PbHg3TeSe3 (Cm)

This crystal was derived from CdHg3Se4 (I-42m) by replacing 25% of the Se by Te in an ordered pattern, then replacing Cd by Pb.

The geometry is from r2SCAN (our DFT code, 500 eV cutoff) under symmetry constraints. Single-point runs followed with G0W0@r2SCAN (VASP). Values from PBEsol (our DFT code) follow a separate relaxation.

Computing times, on virtual CPUs of a shared AMD EPYC server
Method | k-points | One run
r2SCAN (our DFT code) | 6×6×6 | 3.2 min on 1 CPU
PBEsol (our DFT code) | 6×6×6 | 1.9 min on 1 CPU
rSCAN (VASP) | 6×6×6 | not given
TASK (GPAW) | 6×6×6 | not given
r2SCANh (VASP) | 3×3×3 | not given
HSE06 (VASP) | 3×3×3 | not given
G0W0@r2SCAN (VASP) | 3×3×3 | not given
evGW0@r2SCAN (VASP) | 2×2×2 | not given
One run is the wall time to compute the 8-atom cell from scratch, at fixed geometry with those k-points, plus any analysis of its bands, orbitals and charges, which differs between methods.

An atom moved by 0.8 Å as the cell relaxed, so its bonds may not be those that it was built with. The G0W0@r2SCAN gap is rough, as its basis and k-mesh aren't fully converged. Spin-orbit coupling is left out of the properties listed below, though the crystal holds Hg, Pb and Te.

The crystal is monoclinic (Cm). Its primitive cell in extended XYZ format, in Å:
8
Lattice="-2.7757 2.7757 6.3278 3.2044 -3.2044 6.7757 2.944 3.3727 -6.5518" pbc="T T T"
Te 1.46 -1.46 4.977
Se 1.821 1.12 1.501
Se -1.614 1.614 4.453
Se 2.252 1.123 8.053
Pb -0.353 0.353 6.88
Hg 2.86 -2.86 6.896
Hg 3.639 -0.359 3.499
Hg 0.527 2.509 3.275

Property | Method and value
Band gap (eV) | r2SCAN gives 1.09, G0W0@r2SCAN gives 1.50, PBEsol gives 0.80
Formation energy (eV/atom) | r2SCAN gives −0.275, PBEsol gives −0.195
Volume per atom (Å³) | r2SCAN gives 30.86, PBEsol gives 29.67
Bulk modulus (GPa) | PBEsol gives 15

In r2SCAN the gap is nearly direct; the valence edge is mainly Se p. The self-consistent evGW0@r2SCAN in the program VASP gives a band gap of 1.52 eV. The machine-learned potential PET-OMat-S disagrees on the volume per atom, giving 34.16 Å³.

At 0 K, r2SCAN finds no imaginary vibration at the zone centre, though PBEsol finds a vibration that is very soft or unstable.